Orthorhombic ZrTiN from first principles

The starting structure is that of Ti2N (P4_2/mnm), with half of the Ti replaced by Zr in one ordered arrangement.

PBE: plane-wave DFT (VASP), gave the structure
SevenNet-l3i5: machine-learned potential, relaxed for itself

Computing times, on virtual CPUs of a shared server
Method | k-points | One run
PBE (VASP) | 7×7×12 | 3.3 min on 1 CPU
SevenNet-l3i5 | n/a | under 1 s on 1 CPU
One run is the wall time to compute the 6-atom cell from scratch, at fixed geometry with those k-points, plus any analysis of its bands, orbitals and charges, which differs between methods.

The density of states is a broadened average over interpolated bands, and can be 20% or more from the value at the Fermi level itself.

Property | PBE | SevenNet-l3i5
Formation energy (eV/atom) | −1.272 | −1.293
Volume per atom (Å³) | 14.29 | 14.36
Bulk modulus (GPa) | 186 | 185
Density of states at E_F (states/eV per atom) | 0.54 | n/a
Shear modulus (GPa) | 104 | 49
Highest phonon at Γ (cm⁻¹) | 567 | 493

It has no band gap in PBE, and the states at the Fermi level are mainly Ti d and Zr d.

At 0 K, PBE finds no imaginary vibration at the zone centre.

The crystal is orthorhombic (Cmmm). Its primitive cell in POSCAR format:
ZrTiN
1.0
3.8378 -3.5165 0
3.8378 3.5165 0
0 0 3.176
N Ti Zr
2 2 2
Direct
0.5 0.5 0.5
0 0 0
0.3015 0.6985 0
0.6985 0.3015 0
0.7923 0.7923 0.5
0.2077 0.2077 0.5